Relaxed structures: AlBP2

Biaxial strain was applied to AlBP2 in the (0001) plane. Positive strain is tensile. Indices refer to the conventional cell of the ordered crystal (P3m1). The atoms and the rest of the lattice relaxed, so that the only stress is the imposed one.

AlBP2 (P3m1), -2% biaxial strain in the (0001) plane, relaxed in r2SCAN (VASP):
{"group": "P3m1", "cell": {"a": 3.438, "c": 18.039}, "sites": [["Al", "1a", 0, 0, 0.4899], ["Al", "1b", "1/3", "2/3", 0.0102], ["Al", "1b", "1/3", "2/3", 0.6762], ["B", "1a", 0, 0, 0.177], ["B", "1a", 0, 0, 0.8426], ["B", "1b", "1/3", "2/3", 0.3228], ["P", "1a", 0, 0, 0.2877], ["P", "1a", 0, 0, 0.6188], ["P", "1a", 0, 0, 0.9525], ["P", "1b", "1/3", "2/3", 0.1418], ["P", "1b", "1/3", "2/3", 0.4325], ["P", "1b", "1/3", "2/3", 0.8079]]}

AlBP2 (P3m1), -2% biaxial strain in the (0001) plane, relaxed in PBEsol (VASP):
{"group": "P3m1", "cell": {"a": 3.419, "c": 18.068}, "sites": [["Al", "1a", 0, 0, 0.4898], ["Al", "1b", "1/3", "2/3", 0.0111], ["Al", "1b", "1/3", "2/3", 0.6772], ["B", "1a", 0, 0, 0.1771], ["B", "1a", 0, 0, 0.8427], ["B", "1b", "1/3", "2/3", 0.3219], ["P", "1a", 0, 0, 0.2875], ["P", "1a", 0, 0, 0.6183], ["P", "1a", 0, 0, 0.952], ["P", "1b", "1/3", "2/3", 0.1426], ["P", "1b", "1/3", "2/3", 0.4309], ["P", "1b", "1/3", "2/3", 0.8089]]}

AlBP2 (P3m1), -1% biaxial strain in the (0001) plane, relaxed in r2SCAN (VASP):
{"group": "P3m1", "cell": {"a": 3.473, "c": 17.987}, "sites": [["Al", "1a", 0, 0, 0.4897], ["Al", "1b", "1/3", "2/3", 0.0096], ["Al", "1b", "1/3", "2/3", 0.6757], ["B", "1a", 0, 0, 0.1769], ["B", "1a", 0, 0, 0.8425], ["B", "1b", "1/3", "2/3", 0.3231], ["P", "1a", 0, 0, 0.2878], ["P", "1a", 0, 0, 0.6192], ["P", "1a", 0, 0, 0.9529], ["P", "1b", "1/3", "2/3", 0.1416], ["P", "1b", "1/3", "2/3", 0.4332], ["P", "1b", "1/3", "2/3", 0.8078]]}

AlBP2 (P3m1), -1% biaxial strain in the (0001) plane, relaxed in PBEsol (VASP):
{"group": "P3m1", "cell": {"a": 3.453, "c": 18.011}, "sites": [["Al", "1a", 0, 0, 0.4896], ["Al", "1b", "1/3", "2/3", 0.0106], ["Al", "1b", "1/3", "2/3", 0.6767], ["B", "1a", 0, 0, 0.1769], ["B", "1a", 0, 0, 0.8426], ["B", "1b", "1/3", "2/3", 0.3221], ["P", "1a", 0, 0, 0.2876], ["P", "1a", 0, 0, 0.6187], ["P", "1a", 0, 0, 0.9523], ["P", "1b", "1/3", "2/3", 0.1425], ["P", "1b", "1/3", "2/3", 0.4316], ["P", "1b", "1/3", "2/3", 0.8087]]}

AlBP2 (P3m1), +1% biaxial strain in the (0001) plane, relaxed in r2SCAN (VASP):
{"group": "P3m1", "cell": {"a": 3.543, "c": 17.885}, "sites": [["Al", "1a", 0, 0, 0.4894], ["Al", "1b", "1/3", "2/3", 0.0084], ["Al", "1b", "1/3", "2/3", 0.6745], ["B", "1a", 0, 0, 0.1766], ["B", "1a", 0, 0, 0.8424], ["B", "1b", "1/3", "2/3", 0.3237], ["P", "1a", 0, 0, 0.2881], ["P", "1a", 0, 0, 0.62], ["P", "1a", 0, 0, 0.9535], ["P", "1b", "1/3", "2/3", 0.1412], ["P", "1b", "1/3", "2/3", 0.4346], ["P", "1b", "1/3", "2/3", 0.8074]]}

AlBP2 (P3m1), +1% biaxial strain in the (0001) plane, relaxed in PBEsol (VASP):
{"group": "P3m1", "cell": {"a": 3.523, "c": 17.899}, "sites": [["Al", "1a", 0, 0, 0.4892], ["Al", "1b", "1/3", "2/3", 0.0094], ["Al", "1b", "1/3", "2/3", 0.6755], ["B", "1a", 0, 0, 0.1766], ["B", "1a", 0, 0, 0.8424], ["B", "1b", "1/3", "2/3", 0.3227], ["P", "1a", 0, 0, 0.288], ["P", "1a", 0, 0, 0.6195], ["P", "1a", 0, 0, 0.953], ["P", "1b", "1/3", "2/3", 0.1422], ["P", "1b", "1/3", "2/3", 0.4331], ["P", "1b", "1/3", "2/3", 0.8084]]}

AlBP2 (P3m1), +2% biaxial strain in the (0001) plane, relaxed in r2SCAN (VASP):
{"group": "P3m1", "cell": {"a": 3.578, "c": 17.835}, "sites": [["Al", "1a", 0, 0, 0.4892], ["Al", "1b", "1/3", "2/3", 0.0079], ["Al", "1b", "1/3", "2/3", 0.6739], ["B", "1a", 0, 0, 0.1765], ["B", "1a", 0, 0, 0.8424], ["B", "1b", "1/3", "2/3", 0.3241], ["P", "1a", 0, 0, 0.2883], ["P", "1a", 0, 0, 0.6204], ["P", "1a", 0, 0, 0.9539], ["P", "1b", "1/3", "2/3", 0.1411], ["P", "1b", "1/3", "2/3", 0.4354], ["P", "1b", "1/3", "2/3", 0.8072]]}

AlBP2 (P3m1), +2% biaxial strain in the (0001) plane, relaxed in PBEsol (VASP):
{"group": "P3m1", "cell": {"a": 3.558, "c": 17.844}, "sites": [["Al", "1a", 0, 0, 0.489], ["Al", "1b", "1/3", "2/3", 0.0088], ["Al", "1b", "1/3", "2/3", 0.6749], ["B", "1a", 0, 0, 0.1764], ["B", "1a", 0, 0, 0.8424], ["B", "1b", "1/3", "2/3", 0.323], ["P", "1a", 0, 0, 0.2881], ["P", "1a", 0, 0, 0.62], ["P", "1a", 0, 0, 0.9534], ["P", "1b", "1/3", "2/3", 0.142], ["P", "1b", "1/3", "2/3", 0.4339], ["P", "1b", "1/3", "2/3", 0.8082]]}

AlBP2 (P3m1), +2% biaxial strain in the (0001) plane, other dimensions held, relaxed in r2SCAN (VASP):
{"group": "P3m1", "cell": {"a": 3.578, "c": 17.94}, "sites": [["Al", "1a", 0, 0, 0.4891], ["Al", "1b", "1/3", "2/3", 0.0079], ["Al", "1b", "1/3", "2/3", 0.6739], ["B", "1a", 0, 0, 0.1767], ["B", "1a", 0, 0, 0.8426], ["B", "1b", "1/3", "2/3", 0.3241], ["P", "1a", 0, 0, 0.2882], ["P", "1a", 0, 0, 0.6202], ["P", "1a", 0, 0, 0.9538], ["P", "1b", "1/3", "2/3", 0.1411], ["P", "1b", "1/3", "2/3", 0.4351], ["P", "1b", "1/3", "2/3", 0.8072]]}

AlBP2 (P3m1), +2% biaxial strain in the (0001) plane, other dimensions held, relaxed in PBEsol (VASP):
{"group": "P3m1", "cell": {"a": 3.558, "c": 17.957}, "sites": [["Al", "1a", 0, 0, 0.4889], ["Al", "1b", "1/3", "2/3", 0.0089], ["Al", "1b", "1/3", "2/3", 0.6749], ["B", "1a", 0, 0, 0.1767], ["B", "1a", 0, 0, 0.8426], ["B", "1b", "1/3", "2/3", 0.3231], ["P", "1a", 0, 0, 0.2881], ["P", "1a", 0, 0, 0.6198], ["P", "1a", 0, 0, 0.9533], ["P", "1b", "1/3", "2/3", 0.142], ["P", "1b", "1/3", "2/3", 0.4336], ["P", "1b", "1/3", "2/3", 0.8082]]}
